Computed properties of Mg2Zn3S4Se (I-4m2)

The starting structure is a calculated one, made by putting other elements into a structure from the Materials Project or the Crystallography Open Database and relaxing it with the learned potential PET-OMat.

We optimised the atoms and lattice with plane-wave r2SCAN in our DFT code, keeping the symmetry. For comparison we relaxed it with the hybrid HSE06 (our DFT code).

Computing times, on virtual CPUs of a shared AMD EPYC server
Method | k-points | One run
r2SCAN (our DFT code) | 7×7×7 | 1.7 min on 1 CPU
r2SCAN+D4 (our DFT code) | 7×7×7 | 74 s on 1 CPU
TASK (VASP) | 7×7×7 | not given
PBE0+SOC (our DFT code) | 4×4×4 | 3 min on 12 CPUs
HSE06 (our DFT code) | 4×4×4 | 1.7 min on 2 CPUs
One run is the wall time to compute the 10-atom cell from scratch, at fixed geometry with those k-points, plus any analysis of its bands, orbitals and charges, which differs between methods. Semilocal runs correct the energies, forces and stresses of PBE0+SOC (our DFT code) and HSE06 (our DFT code) for a coarse k-mesh, and a single run's time leaves them out.

The formation energy's elemental references include the S8 molecule. For the thermal conductivity, force constants were fitted to randomly displaced supercells, with k-meshes of their own, for the phonons' Boltzmann equation with three-phonon, four-phonon and isotope scattering. The crystal is perfect, ordered and at its 0 K volume, and conduction and scattering by electrons are left out. With r2SCAN or PBEsol, half of about 90 measured crystals came within a fifth and nine in ten within a factor of 2, not counting the softest and most anharmonic, for which no value is given. A random alloy can conduct several times less than an ordered one, and tens of times less if its masses differ widely. A learned potential lacks long-range dipole forces, and is typically 10 to 25% from DFT. The HSE06 k-mesh is coarse, which can put its gap about 0.05 eV off.

Band gap (eV): r2SCAN gives 2.96, HSE06 gives 3.48
Formation energy (eV/atom): r2SCAN gives −1.206, HSE06 gives −1.165
Volume per atom (Å³): r2SCAN gives 21.39, HSE06 gives 21.66
Mean lattice thermal conductivity at 300 K (W/(m K)): r2SCAN gives 13.9

In r2SCAN the gap is direct; the valence edge is mainly S p; the conduction edge is mainly Zn s and S s.

At 0 K, r2SCAN finds no imaginary vibration at the zone centre.

The crystal is tetragonal (I-4m2). Its primitive cell in POSCAR format:
Mg2Zn3S4Se
1.0
0 -3.9158 0
-3.9158 0 0
1.9579 -1.9579 -13.9495
Mg S Zn Se
2 4 3 1
Direct
0.1925 0.8075 0.615
0.8075 0.1925 0.385
0.0466 0.4534 0.9067
0.4534 0.0466 0.0933
0.6403 0.8597 0.7194
0.8597 0.6403 0.2806
0 0 0
0.4067 0.5933 0.1867
0.5933 0.4067 0.8133
0.25 0.25 0.5